Relaxed structures: Mg5Rh4Pt

Films of Mg5Rh4Pt with (110) faces were cut to different thicknesses. Each has the bulk's composition, and bare surfaces. The in-plane lattice was held at the bulk's, and all atoms relaxed.

Mg5Rh4Pt (P4/mmm), relaxed in PBEsol:
{"group": "P4/mmm", "cell": {"a": 3.093, "c": 15.421}, "sites": [["Mg", "1a", 0, 0, 0], ["Mg", "2g", 0, 0, 0.1986], ["Mg", "2g", 0, 0, 0.3962], ["Pt", "1d", 0.5, 0.5, 0.5], ["Rh", "2h", 0.5, 0.5, 0.0994], ["Rh", "2h", 0.5, 0.5, 0.298]]}

The (110) surface of Mg5Rh4Pt (P4/mmm), 4.4 Å film, relaxed in r2SCAN:
20
Lattice="15.4535 0 0 0 4.3851 0 0 0 15.1868" pbc="T T F"
Mg 3.125 2.193 5.981
Mg 12.328 2.193 5.981
Mg 0 2.193 6.313
Mg 6.21 2.193 6.27
Mg 9.243 2.193 6.27
Pt 7.727 0 6.678
Rh 1.768 0 6.915
Rh 4.493 0 6.893
Rh 10.96 0 6.893
Rh 13.686 0 6.915
Rh 1.768 2.193 8.272
Rh 4.493 2.193 8.294
Rh 10.96 2.193 8.294
Rh 13.686 2.193 8.272
Pt 7.727 2.193 8.509
Mg 0 0 8.874
Mg 6.21 0 8.917
Mg 9.243 0 8.917
Mg 3.125 0 9.206
Mg 12.328 0 9.206

The (110) surface of Mg5Rh4Pt (P4/mmm), 4.4 Å film, relaxed in PBEsol:
20
Lattice="15.4206 0 0 0 4.3735 0 0 0 15.1868" pbc="T T F"
Mg 3.114 2.187 5.93
Mg 12.307 2.187 5.93
Mg 6.2 2.187 6.244
Mg 9.221 2.187 6.244
Mg 0 2.187 6.315
Pt 7.71 0 6.705
Rh 1.797 0 6.934
Rh 4.465 0 6.928
Rh 10.955 0 6.928
Rh 13.624 0 6.934
Rh 1.797 2.187 8.253
Rh 4.465 2.187 8.259
Rh 10.955 2.187 8.259
Rh 13.624 2.187 8.253
Pt 7.71 2.187 8.482
Mg 0 0 8.872
Mg 6.2 0 8.943
Mg 9.221 0 8.943
Mg 3.114 0 9.257
Mg 12.307 0 9.257

The (110) surface of Mg5Rh4Pt (P4/mmm), 6.6 Å film, relaxed in r2SCAN:
30
Lattice="15.4535 0 0 0 4.3851 0 0 0 17.3737" pbc="T T F"
Mg 6.183 2.193 6.388
Mg 9.27 2.193 6.388
Mg 0 2.193 6.463
Mg 3.1 2.193 6.472
Mg 12.354 2.193 6.472
Rh 1.559 0 6.606
Rh 4.622 0 6.588
Pt 7.727 0 6.589
Rh 10.832 0 6.588
Rh 13.895 0 6.606
Mg 0 0 8.687
Mg 3.104 0 8.687
Mg 6.154 0 8.687
Mg 9.299 0 8.687
Mg 12.35 0 8.687
Rh 1.546 2.193 8.687
Rh 4.665 2.193 8.687
Pt 7.727 2.193 8.687
Rh 10.788 2.193 8.687
Rh 13.908 2.193 8.687
Rh 1.559 0 10.768
Rh 4.622 0 10.785
Pt 7.727 0 10.785
Rh 10.832 0 10.785
Rh 13.895 0 10.768
Mg 0 2.193 10.911
Mg 3.1 2.193 10.901
Mg 12.354 2.193 10.901
Mg 6.183 2.193 10.986
Mg 9.27 2.193 10.986

The (110) surface of Mg5Rh4Pt (P4/mmm), 6.6 Å film, relaxed in PBEsol:
30
Lattice="15.4206 0 0 0 4.3735 0 0 0 17.3737" pbc="T T F"
Mg 0 2.187 6.446
Mg 6.166 2.187 6.378
Mg 9.255 2.187 6.378
Mg 3.09 2.187 6.457
Mg 12.33 2.187 6.457
Rh 1.556 0 6.621
Rh 4.61 0 6.606
Pt 7.71 0 6.6
Rh 10.811 0 6.606
Rh 13.864 0 6.621
Mg 0 0 8.687
Mg 3.095 0 8.687
Mg 6.144 0 8.687
Mg 9.277 0 8.687
Mg 12.326 0 8.687
Rh 1.54 2.187 8.687
Rh 4.656 2.187 8.687
Pt 7.71 2.187 8.687
Rh 10.765 2.187 8.687
Rh 13.881 2.187 8.687
Rh 1.556 0 10.753
Rh 4.61 0 10.767
Pt 7.71 0 10.773
Rh 10.811 0 10.767
Rh 13.864 0 10.753
Mg 0 2.187 10.928
Mg 3.09 2.187 10.917
Mg 12.33 2.187 10.917
Mg 6.166 2.187 10.996
Mg 9.255 2.187 10.996

The (110) surface of Mg5Rh4Pt (P4/mmm), 8.7 Å film, relaxed in r2SCAN:
40
Lattice="15.4535 0 0 0 4.3851 0 0 0 19.5605" pbc="T T F"
Mg 6.181 2.193 6.333
Mg 9.273 2.193 6.333
Mg 0 2.193 6.438
Mg 3.09 2.193 6.416
Mg 12.363 2.193 6.416
Rh 1.565 0 6.643
Rh 4.608 0 6.611
Pt 7.727 0 6.624
Rh 10.846 0 6.611
Rh 13.888 0 6.643
Rh 1.551 2.193 8.643
Rh 4.65 2.193 8.617
Pt 7.727 2.193 8.624
Rh 10.803 2.193 8.617
Rh 13.902 2.193 8.643
Mg 0 0 8.745
Mg 6.145 0 8.737
Mg 9.309 0 8.737
Mg 3.104 0 8.752
Mg 12.35 0 8.752
Mg 0 2.193 10.815
Mg 3.104 2.193 10.808
Mg 6.145 2.193 10.824
Mg 9.309 2.193 10.824
Mg 12.35 2.193 10.808
Rh 1.551 0 10.917
Rh 4.65 0 10.944
Pt 7.727 0 10.936
Rh 10.803 0 10.944
Rh 13.902 0 10.917
Rh 1.565 2.193 12.918
Rh 4.608 2.193 12.95
Pt 7.727 2.193 12.936
Rh 10.846 2.193 12.95
Rh 13.888 2.193 12.918
Mg 0 0 13.123
Mg 3.09 0 13.144
Mg 12.363 0 13.144
Mg 6.181 0 13.227
Mg 9.273 0 13.227

The (110) surface of Mg5Rh4Pt (P4/mmm), 8.7 Å film, relaxed in PBEsol:
40
Lattice="15.4206 0 0 0 4.3735 0 0 0 19.5605" pbc="T T F"
Mg 6.167 2.187 6.295
Mg 9.254 2.187 6.295
Mg 0 2.187 6.381
Mg 3.086 2.187 6.356
Mg 12.335 2.187 6.356
Pt 7.71 0 6.65
Rh 1.568 0 6.703
Rh 4.597 0 6.661
Rh 10.824 0 6.661
Rh 13.853 0 6.703
Rh 1.551 2.187 8.588
Rh 4.643 2.187 8.57
Pt 7.71 2.187 8.59
Rh 10.778 2.187 8.57
Rh 13.87 2.187 8.588
Mg 0 0 8.793
Mg 3.102 0 8.798
Mg 6.138 0 8.772
Mg 9.283 0 8.772
Mg 12.319 0 8.798
Mg 0 2.187 10.768
Mg 3.102 2.187 10.762
Mg 6.138 2.187 10.789
Mg 9.283 2.187 10.789
Mg 12.319 2.187 10.762
Rh 1.551 0 10.972
Rh 4.643 0 10.991
Pt 7.71 0 10.97
Rh 10.778 0 10.991
Rh 13.87 0 10.972
Rh 1.568 2.187 12.857
Rh 4.597 2.187 12.899
Pt 7.71 2.187 12.911
Rh 10.824 2.187 12.899
Rh 13.853 2.187 12.857
Mg 0 0 13.179
Mg 3.086 0 13.204
Mg 12.335 0 13.204
Mg 6.167 0 13.265
Mg 9.254 0 13.265
